KTlTeCl6 (P42/mmc)

This crystal was built from Tl2TeCl6 (Fm-3m) by making a 1 + 1 superlattice of Tl and K (111) planes, then rearranging the K and Tl atoms into a pattern of space group P42/mmc.

We optimised the atoms and lattice with plane-wave LDA in VASP, keeping the symmetry. For comparison we relaxed it with the machine-learned potential PET-OMat-S.

Computing times, on virtual CPUs of a shared server
Method | k-points | One run
LDA (VASP) | 3×3×2 | 3.5 min on 1 CPU
PET-OMat-S | n/a | under 1 s on 1 CPU
One run is the wall time to compute the 18-atom cell from scratch, at fixed geometry with those k-points, plus any analysis of its bands, orbitals and charges, which differs between methods.

A machine-learned potential finds that this structure, once disturbed, distorts and gains at least 12 meV per atom. Spin-orbit coupling is left out of the properties listed below, though the crystal holds Te and Tl.

Tetragonal, P42/mmc (No. 131), with a = 6.904 Å, c = 9.767 Å
Cl 8q (0.258, 0.242, 0), 4i (1/2, 0, 0.242)
Te 2c (0, 1/2, 0)
K 2e (0, 0, 1/4)
Tl 2f (1/2, 1/2, 1/4)

Te has 6 Cl at 2.52 Å.

Band gap (eV): LDA gives 2.12
Formation energy (eV/atom): LDA gives −1.189, PET-OMat-S gives −1.227
Volume per atom (Å³): LDA gives 25.86, PET-OMat-S gives 31.10
Harmonic-mean electron mass (m_e): LDA gives 0.425

In LDA the gap is indirect; the valence edge is mainly Cl p; the conduction edge is mainly Te p and Cl p.

At 0 K, PET-OMat-S finds it unstable, with imaginary vibration at the zone centre (down to 47i cm⁻¹).